Relaxed structures: Ta2VS2Se4

In Ta2VS2Se4, every V atom was replaced by Cr or Mn. Each began in the structure of Ta2VS2Se4, and the atoms and the lattice relaxed within its symmetry.

Ta2VS2Se4 (P3m1), spin-polarized, unstable to distortion according to a learned potential, relaxed in rev-vdW-DF2 (VASP):
{"group": "P3m1", "cell": {"a": 3.364, "c": 19.29}, "sites": [["S", "1b", "1/3", "2/3", 0.5812], ["S", "1b", "1/3", "2/3", 0.7298], ["Se", "1a", 0, 0, 0.2479], ["Se", "1a", 0, 0, 0.4255], ["Se", "1b", "1/3", "2/3", 0.0866], ["Se", "1b", "1/3", "2/3", 0.909], ["Ta", "1a", 0, 0, 0.9976], ["Ta", "1b", "1/3", "2/3", 0.3369], ["V", "1a", 0, 0, 0.6558]]}

Ta2MnS2Se4 (P3m1), spin-polarized, relaxed in rev-vdW-DF2 (VASP):
{"group": "P3m1", "cell": {"a": 3.388, "c": 18.959}, "sites": [["Mn", "1a", 0, 0, 0.6557], ["S", "1b", "1/3", "2/3", 0.585], ["S", "1b", "1/3", "2/3", 0.7261], ["Se", "1a", 0, 0, 0.2489], ["Se", "1a", 0, 0, 0.4286], ["Se", "1b", "1/3", "2/3", 0.0856], ["Se", "1b", "1/3", "2/3", 0.9059], ["Ta", "1a", 0, 0, 0.9955], ["Ta", "1b", "1/3", "2/3", 0.3388]]}
